Relaxed structures: Mg2Cd3Se4Te

In Mg2Cd3Se4Te, every Mg atom was replaced by Be, Sn or Hg. Each began in the structure of Mg2Cd3Se4Te, and the atoms and the lattice relaxed within its symmetry.

Be2Cd3Se4Te (Imm2), relaxed in HSE06 (VASP):
{"group": "Imm2", "cell": {"a": 4.043, "b": 4.079, "c": 30.181}, "sites": [["Be", "2b", 0, 0.5, 0.3932], ["Be", "2b", 0, 0.5, 0.8156], ["Cd", "2b", 0, 0.5, 0.2075], ["Cd", "2b", 0, 0.5, 0.5968], ["Cd", "2b", 0, 0.5, 0.9862], ["Se", "2a", 0, 0, 0.1525], ["Se", "2a", 0, 0, 0.3548], ["Se", "2a", 0, 0, 0.5418], ["Se", "2a", 0, 0, 0.9307], ["Te", "2a", 0, 0, 0.7709]]}

Be2Cd3Se4Te (Imm2), relaxed in r2SCAN (VASP):
{"group": "Imm2", "cell": {"a": 4.049, "b": 4.084, "c": 30.206}, "sites": [["Be", "2a", 0, 0, 0.3935], ["Be", "2a", 0, 0, 0.8155], ["Cd", "2a", 0, 0, 0.2072], ["Cd", "2a", 0, 0, 0.5967], ["Cd", "2a", 0, 0, 0.9863], ["Se", "2b", 0, 0.5, 0.1523], ["Se", "2b", 0, 0.5, 0.355], ["Se", "2b", 0, 0.5, 0.5419], ["Se", "2b", 0, 0.5, 0.931], ["Te", "2b", 0, 0.5, 0.7705]]}

Sn2Cd3Se4Te (Imm2), unstable to distortion according to a learned potential, relaxed in r2SCAN (VASP):
{"group": "Imm2", "cell": {"a": 4.38, "b": 4.505, "c": 33.828}, "sites": [["Cd", "2a", 0, 0, 0.4027], ["Cd", "2a", 0, 0, 0.8147], ["Cd", "2a", 0, 0, 0.9903], ["Se", "2b", 0, 0.5, 0.1456], ["Se", "2b", 0, 0.5, 0.3597], ["Se", "2b", 0, 0.5, 0.5357], ["Se", "2b", 0, 0.5, 0.9474], ["Sn", "2a", 0, 0, 0.2003], ["Sn", "2a", 0, 0, 0.5895], ["Te", "2b", 0, 0.5, 0.7638]]}

Hg2Cd3Se4Te (Imm2), relaxed in HSE06 (VASP):
{"group": "Imm2", "cell": {"a": 4.418, "b": 4.423, "c": 31.106}, "sites": [["Cd", "2a", 0, 0, 0.0004], ["Cd", "2a", 0, 0, 0.1938], ["Cd", "2a", 0, 0, 0.5969], ["Hg", "2a", 0, 0, 0.4033], ["Hg", "2a", 0, 0, 0.805], ["Se", "2b", 0, 0.5, 0.1454], ["Se", "2b", 0, 0.5, 0.3545], ["Se", "2b", 0, 0.5, 0.5488], ["Se", "2b", 0, 0.5, 0.9524], ["Te", "2b", 0, 0.5, 0.7496]]}
